Relaxed structures: CrRu3

In CrRu3, every Ru atom was replaced by Fe, Co or Os. Each began in the structure of CrRu3, and the atoms and the lattice relaxed within its symmetry.

CrRu3 (Pmmn), relaxed in PBEsol:
{"group": "Pmmn", "origin": 2, "cell": {"a": 4.192, "b": 5.324, "c": 4.61}, "sites": [["Cr", "2a", 0.25, 0.25, 0.1631], ["Ru", "2b", 0.25, 0.75, 0.1599], ["Ru", "4e", 0.25, 0.5012, 0.6707]]}

CrRu3 (Pmmn), relaxed in HSE06:
{"group": "Pmmn", "origin": 2, "cell": {"a": 4.147, "b": 5.334, "c": 4.614}, "sites": [["Cr", "2a", 0.25, 0.25, 0.158], ["Ru", "2b", 0.25, 0.75, 0.1578], ["Ru", "4e", 0.25, 0.502, 0.6713]]}

CrRu3 (Pmmn), relaxed in HISS:
{"group": "Pmmn", "origin": 2, "cell": {"a": 4.095, "b": 5.338, "c": 4.626}, "sites": [["Cr", "2a", 0.25, 0.25, 0.1503], ["Ru", "2b", 0.25, 0.75, 0.1566], ["Ru", "4e", 0.25, 0.5038, 0.6736]]}

CrFe3 (Pmmn), relaxed in r2SCAN:
{"group": "Pmmn", "origin": 2, "cell": {"a": 3.909, "b": 4.906, "c": 4.265}, "sites": [["Cr", "2a", 0.25, 0.25, 0.1606], ["Fe", "2b", 0.25, 0.75, 0.1703], ["Fe", "4e", 0.25, 0.5004, 0.6637]]}

CrCo3 (Pmmn), spin-polarized, relaxed in r2SCAN (doubtful):
{"group": "Pmmn", "origin": 2, "cell": {"a": 4.038, "b": 5.003, "c": 4.391}, "sites": [["Co", "2b", 0.25, 0.75, 0.1798], ["Co", "4e", 0.25, 0.0015, 0.661], ["Cr", "2a", 0.25, 0.25, 0.1605]]}

CrOs3 (Pmmn), relaxed in HSE06:
{"group": "Pmmn", "origin": 2, "cell": {"a": 4.22, "b": 5.376, "c": 4.658}, "sites": [["Cr", "2a", 0.25, 0.25, 0.163], ["Os", "2b", 0.25, 0.75, 0.1599], ["Os", "4e", 0.25, 0.5022, 0.67]]}

CrOs3 (Pmmn), relaxed in HISS:
{"group": "Pmmn", "origin": 2, "cell": {"a": 4.186, "b": 5.361, "c": 4.647}, "sites": [["Cr", "2a", 0.25, 0.25, 0.1616], ["Os", "2b", 0.25, 0.75, 0.1587], ["Os", "4e", 0.25, 0.5028, 0.6703]]}

CrCo3 (Pmmn), held on the lattice of CrRu3, spin-polarized, relaxed in PBEsol (doubtful):
{"group": "Pmmn", "origin": 2, "cell": {"a": 4.192, "b": 5.324, "c": 4.61}, "sites": [["Co", "2b", 0.25, 0.75, 0.1819], ["Co", "4e", 0.25, 0.004, 0.6612], ["Cr", "2a", 0.25, 0.25, 0.162]]}
